Crystal record: BaAu3In3 (Pmmn)

The starting structure is a calculated one, made by putting other elements into a structure from the Materials Project or the Crystallography Open Database and relaxing it with the learned potential PET-OMat.

Method
r2SCAN: meta-GGA DFT (our DFT code), gave the structure
HSE06: hybrid DFT (our DFT code), relaxed for itself
PBEsol: plane-wave DFT (our DFT code), relaxed for itself

Computing times, on virtual CPUs of a shared AMD EPYC server
Method | k-points | One run
r2SCAN (our DFT code) | 7×4×4 | 82 s on 2 CPUs
PBEsol (our DFT code) | 7×4×4 | 95 s on 1 CPU
r2SCAN+D3(BJ)-ATM (our DFT code) | 7×4×4 | 1.8 min on 1 CPU
TM (VASP) | 7×4×4 | not given
HSE06 (our DFT code) | 7×4×4 | 90 s on 12 CPUs
HISS (our DFT code) | 7×4×4 | 92 s on 12 CPUs
One run is the wall time to compute the 14-atom cell from scratch, at fixed geometry with those k-points, plus any analysis of its bands, orbitals and charges, which differs between methods.

r2SCAN: This metal's shear constants change too much with the k-mesh or smearing to give. HSE06 tends to make a metal's bands too wide and its moments too large, so a GGA is often nearer to measurement. The density of states is a broadened average over interpolated bands, and can be 20% or more from the value at the Fermi level itself.

Structure
The crystal is orthorhombic (Pmmn). Its primitive cell in extended XYZ format, in Å:
14
Lattice="4.661 0 0 0 7.8747 0 0 0 9.259" pbc="T T T"
In 0 3.937 1.218
In 2.33 0 8.041
In 0 6.336 5.674
In 2.33 5.476 3.585
In 0 1.539 5.674
In 2.33 2.399 3.585
Ba 0 0 2.131
Ba 2.33 3.937 7.128
Au 0 3.937 4.137
Au 2.33 0 5.122
Au 0 6.092 8.428
Au 2.33 5.72 0.831
Au 0 1.783 8.428
Au 2.33 2.154 0.831

Properties
Formation energy (eV/atom): r2SCAN gives −0.582, HSE06 gives −0.531, PBEsol gives −0.511
Volume per atom (Å³): r2SCAN gives 24.27, HSE06 gives 24.40, PBEsol gives 23.53
Bulk modulus (GPa): r2SCAN gives 67, PBEsol gives 71
Density of states within 0.4 eV of E_F (states/eV per atom): r2SCAN gives 0.37, HSE06 gives 0.34, PBEsol gives 0.39
Shear modulus (GPa): PBEsol gives 24
Debye temperature from elasticity (K): PBEsol gives 174

It has no band gap in r2SCAN. It has none in HSE06 or HISS either. The machine-learned potential SevenNet-l3i5 disagrees on the Debye temperature from elasticity, giving 121 K.

Stability
At 0 K, PBEsol finds no imaginary vibration at the zone centre.